Relaxed structures: PbCdSn2SeS3

In PbCdSn2SeS3, every Cd atom was replaced by Mg, Zn or Hg. Each began in the structure of PbCdSn2SeS3, and the atoms and the lattice relaxed within its symmetry.

PbMgSn2SeS3 (Cm), held on the lattice of PbCdSn2SeS3, relaxed in PBEsol (VASP):
{"group": "Cm", "cell": {"a": 13.406, "b": 4.073, "c": 7.144, "beta": 100.02}, "sites": [["Mg", "2a", 0.4939, 0, 0.5055], ["Pb", "2a", 0.4982, 0.5, 0.9955], ["S", "2a", 0.118, 0.5, 0.8362], ["S", "2a", 0.3835, 0.5, 0.6004], ["S", "2a", 0.385, 0, 0.1612], ["Se", "2a", 0.1176, 0, 0.3923], ["Sn", "2a", 0.2434, 0, 0.7465], ["Sn", "2a", 0.2604, 0.5, 0.2624]]}
